Crystal record: Cd4S2SeTe (I-4m2)

Cd4S2SeTe was modelled from Ge4S2SeTe (I-4m2; itself made from GeSe by substitution) by replacing Ge by Cd.

How was it computed?
The geometry is from r2SCAN (VASP, 500 eV cutoff) under symmetry constraints. Values from PBE (VASP) and the machine-learned potential MACE-MPA-0 follow a separate relaxation.

Computing times, on virtual CPUs of a shared server
Method | k-points | One run
r2SCAN (VASP) | 9×9×9 | 3.5 min on 6 CPUs
PBE (VASP) | 9×9×9 | 2.5 min on 4 CPUs
MACE-MPA-0 | n/a | under 1 s on 1 CPU
One run is the wall time to compute the 8-atom cell from scratch, at fixed geometry with those k-points, plus any analysis of its bands, orbitals and charges, which differs between methods.

A machine-learned potential finds that this structure, once disturbed, distorts and gains at least 172 meV per atom. The density of states is a broadened average over interpolated bands, and can be 20% or more from the value at the Fermi level itself. The orbitals' densities at the program's own Fermi level add up to more than the r2SCAN density of states. Two such values in three are over 10% too low, and some by half. The formation energy's elemental references include the S8 molecule.

Where are the atoms?
The crystal is tetragonal (I-4m2). Its primitive cell in JSON:
{"lattice_angstrom": [[-2.8556, 2.8556, 5.6619], [2.8556, -2.8556, 5.6619], [2.8556, 2.8556, -5.6619]], "species": ["S", "S", "Cd", "Cd", "Cd", "Cd", "Se", "Te"], "fractional": [[0.0, 0.0, 0.0], [0.75, 0.25, 0.5], [0.2412, 0.2412, 0.0], [0.9835, 0.4835, 0.5], [0.7588, 0.7588, 0.0], [0.5165, 0.0165, 0.5], [0.5, 0.5, 0.0], [0.25, 0.75, 0.5]]}

What is known of its stability?
At 0 K, MACE-MPA-0 finds it unstable, with imaginary vibration at the zone centre (down to 36i cm⁻¹).

What does the calculation predict?
Formation energy (eV/atom): r2SCAN gives −0.572, PBE gives −0.396, MACE-MPA-0 gives −0.422
Volume per atom (Å³): r2SCAN gives 23.08, PBE gives 23.64, MACE-MPA-0 gives 23.56
Density of states at E_F (states/eV per atom): r2SCAN gives 0.07, PBE gives 0.17

It has no band gap in r2SCAN, and the states at the Fermi level are mainly S p, Te p and Se p.